Relaxed structures: Al2PAs

In Al2PAs, every P atom was replaced by N or Sb. Each began in the structure of Al2PAs, and the atoms and the lattice relaxed within its symmetry.

Al2NAs (Pmn21), relaxed in LDA (VASP):
{"group": "Pmn2_1", "cell": {"a": 3.435, "b": 7.379, "c": 4.725}, "sites": [["Al", "2a", 0, 0.3265, 0.1724], ["Al", "2a", 0, 0.918, 0.3026], ["As", "2a", 0, 0.6422, 0.0193], ["N", "2a", 0, 0.0918, 0.0057]]}
